Relaxed structures: VSnSe4

Sheets with different numbers of (100) layers were taken from layered VSnSe4, stacked as in the bulk. Indices refer to the conventional cell of the ordered crystal (P2/m). On the hexagonal axes of the simpler crystal in which V and Sn aren't told apart, (100) is of the type {0001}. Each sheet stands free in vacuum, and its atoms and in-plane lattice relaxed.

A sheet of VSnSe4 (P2/m), 1 layer, spin-polarized, relaxed in PBE+D3(BJ) (VASP):
6
Lattice="3.504 0 0 0 6.5819 0 0 0 16.0861" pbc="T T F"
Se 1.752 1.021 6.529
Se 0 4.642 6.462
V 0 0 8.043
Sn 1.752 3.291 8.043
Se 0 1.94 9.624
Se 1.752 5.561 9.557

A sheet of VSnSe4 (P2/m), 2 layers, spin-polarized, relaxed in PBE+D3(BJ) (VASP):
12
Lattice="3.5164 0 0 0 6.604 0 0 0 21.7613" pbc="T T F"
Se 0 4.73 6.391
Se 1.758 0.987 6.475
Sn 1.758 3.296 7.863
V 0 0.032 8.081
Se 0 2.007 9.52
Se 1.758 5.562 9.483
Se 0 4.422 12.241
Se 1.758 0.867 12.278
V 0 6.398 13.68
Sn 1.758 3.133 13.898
Se 1.758 5.442 15.286
Se 0 1.7 15.37
